Crystal record: KBaSb (P63/mmc)

This crystal was modelled from LiBaSb (P63/mmc) by replacing Li by K.

How was it computed?
Structure relaxed by PBEsol in the program Quantum ESPRESSO. Also run on that structure: MVS (VASP). Relaxed separately: the hybrid HSE06 (VASP) and the machine-learned potential PET-OMat-S.

Computing times, on virtual CPUs of a shared Intel Xeon server
Method | k-points | One run
PBEsol (Quantum ESPRESSO) | 6×6×3 | 4.6 min on 2 CPUs
MVS (VASP) | 6×6×3 | not given
r2SCAN (VASP) | 6×6×3 | not given
MN15 (VASP) | 3×3×2 | not given
HSE06 (VASP) | 3×3×2 | not given
PET-OMat-S | n/a | under 1 s on 1 CPU
One run is the wall time to compute the 6-atom cell from scratch, at fixed geometry with those k-points, plus any analysis of its bands, orbitals and charges, which differs between methods. Semilocal runs correct the energies, forces and stresses of MN15 (VASP) and HSE06 (VASP) for a coarse k-mesh, and a single run's time leaves them out.

The cell's proportions changed by 26% as it relaxed. A machine-learned potential finds that this structure, once disturbed, distorts and gains at least 102 meV per atom. Spin-orbit coupling is left out of the properties listed below, though the crystal holds Sb. MVS is the meta-GGA “made very simple”, a forerunner of SCAN. The HSE06 k-mesh is coarse, which can put its gap about 0.1 eV off.

Where are the atoms?
The crystal is hexagonal (P63/mmc). Its primitive cell in extended XYZ format, in Å:
6
Lattice="5.6384 0 0 -2.8192 4.883 0 0 0 8.1601" pbc="T T T"
K 0 3.255 2.04
K 2.819 1.628 6.12
Sb 0 3.255 6.12
Sb 2.819 1.628 2.04
Ba 0 0 0
Ba 0 0 4.08

What does the calculation predict?
Property | PBEsol | HSE06 | PET-OMat-S | MVS
Band gap (eV) | 0.00 | 0.61 | n/a | 0.64
Formation energy (eV/atom) | −0.685 | −0.794 | −0.661 | n/a
Volume per atom (Å³) | 37.44 | 39.48 | 40.43 | n/a
Bulk modulus (GPa) | 24 | n/a | 20 | n/a
Harmonic-mean electron mass (m_e) | n/a | 0.258 | n/a | 0.329
Harmonic-mean hole mass (m_e) | n/a | 0.19 | n/a | 0.23
Shear modulus (GPa) | 14 | n/a | 10 | n/a

It has no band gap in PBEsol. MN15 typically makes a semiconductor's gap 1.1 eV too wide. The hybrid MN15 in the program VASP disagrees on the band gap, giving 1.46 eV.

What is known of its stability?
At 0 K, PBEsol finds a vibration that is very soft or unstable.